Pd4PtGe (P-6m2)

This crystal was built from Co4SiGe (P-6m2; itself made from Co2Ge by substitution) by replacing Si by Ni, then replacing Ni by Pt, then replacing Co by Pd.

We optimised the atoms and lattice with plane-wave r2SCAN in VASP, keeping the symmetry. We then ran TPSS (VASP) on the result. For comparison we relaxed it with PBEsol (VASP) and the machine-learned potential MACE-MPA-0.

Computing times, on virtual CPUs of a shared Intel Xeon server
Method | k-points | One run
r2SCAN (VASP) | 10×10×7 | 3.3 min on 2 CPUs
PBEsol (VASP) | 10×10×7 | 66 s on 1 CPU
TPSS (VASP) | 10×10×7 | 5.9 min on 1 CPU
MACE-MPA-0 | n/a | under 1 s on 1 CPU
One run is the wall time to compute the 6-atom cell from scratch, at fixed geometry with those k-points, plus any analysis of its bands, orbitals and charges, which differs between methods.

A machine-learned potential finds that this structure, once disturbed, distorts and gains at least 62 meV per atom. The density of states is a broadened average over interpolated bands, and can be 20% or more from the value at the Fermi level itself.

The crystal is hexagonal (P-6m2). Its primitive cell in JSON:
{"lattice_angstrom": [[4.4079, 0.0, 0.0], [-2.204, 3.8174, 0.0], [0.0, 0.0, 5.4113]], "species": ["Pt", "Pd", "Pd", "Pd", "Pd", "Ge"], "fractional": [[0.3333, 0.6667, 0.5], [0.3333, 0.6667, 0.0], [0.6667, 0.3333, 0.2497], [0.6667, 0.3333, 0.7503], [0.0, 0.0, 0.5], [0.0, 0.0, 0.0]]}

Property | r2SCAN | PBEsol | MACE-MPA-0 | TPSS
Formation energy (eV/atom) | −0.188 | −0.210 | −0.193 | n/a
Volume per atom (Å³) | 15.18 | 14.81 | 15.58 | n/a
Density of states at E_F (states/eV per atom) | 0.71 | 0.81 | n/a | 0.79

It has no band gap in r2SCAN, and the states at the Fermi level are mainly Pd d and Pt d.

At 0 K, MACE-MPA-0 finds it unstable, with imaginary vibration at the zone centre (down to 36i cm⁻¹).